Crystal record: Y4AsBiSb2 (Cmmm)

Y4AsBiSb2 was modelled from Y4AsSb3 (Cmmm) by replacing 33.3% of the Sb by Bi in an ordered pattern.

r2SCAN: meta-GGA DFT (our DFT code), gave the structure
PBEsol: plane-wave DFT (our DFT code), relaxed for itself
PET-MAD-S 1.6: machine-learned potential, relaxed for itself
rev-vdW-DF2: plane-wave DFT (VASP), at the r2SCAN geometry

Computing times, on virtual CPUs of a shared AMD EPYC server
Method | k-points | One run
r2SCAN (our DFT code) | 6×6×10 | 90 s on 1 CPU
r2SCAN (VASP) | 6×6×10 | not given
PBEsol (our DFT code) | 6×6×10 | 61 s on 1 CPU
rev-vdW-DF2 (VASP) | 6×6×10 | not given
LAK (VASP) | 6×6×10 | not given
mBEEF (VASP) | 6×6×10 | not given
HSE06 (our DFT code) | 5×5×8 | 58 s on 8 CPUs
PET-MAD-S 1.6 | n/a | under 1 s on 1 CPU
One run is the wall time to compute the 8-atom cell from scratch, at fixed geometry with those k-points, plus any analysis of its bands, orbitals and charges, which differs between methods.

The density of states is a broadened average over interpolated bands, and can be 20% or more from the value at the Fermi level itself.

data_Y4AsBiSb2
_symmetry_space_group_name_H-M 'Cmmm'
_symmetry_Int_Tables_number 65
_cell_length_a 8.709
_cell_length_b 12.284
_cell_length_c 4.329
_cell_angle_alpha 90
_cell_angle_beta 90
_cell_angle_gamma 90
loop_
_atom_site_label
_atom_site_fract_x
_atom_site_fract_y
_atom_site_fract_z
As1 0 0 0.5
Y1 0.2354 0 0
Y2 0 0.2423 0.5
Bi1 0 0.5 0.5
Sb1 0.25 0.25 0

At 0 K, r2SCAN finds no imaginary vibration at the zone centre. Its r2SCAN energy of mixing from Y4AsSb3 and Y4AsBi3 in the Cmmm structure is −6 meV/atom.

Property | Method and value
Formation energy (eV/atom) | r2SCAN gives −1.432, PBEsol gives −1.225, PET-MAD-S 1.6 gives −1.423
Volume per atom (Å³) | r2SCAN gives 28.95, PBEsol gives 27.74, PET-MAD-S 1.6 gives 28.88
Bulk modulus (GPa) | PBEsol gives 68, PET-MAD-S 1.6 gives 57
Density of states within 0.4 eV of E_F (states/eV per atom) | r2SCAN gives 0.13, PBEsol gives 0.19, rev-vdW-DF2 gives 0.18
Shear modulus (GPa) | PBEsol gives 39, PET-MAD-S 1.6 gives 37
Debye temperature from elasticity (K) | PBEsol gives 266, PET-MAD-S 1.6 gives 259

It has no band gap in r2SCAN. It has none in HSE06 either.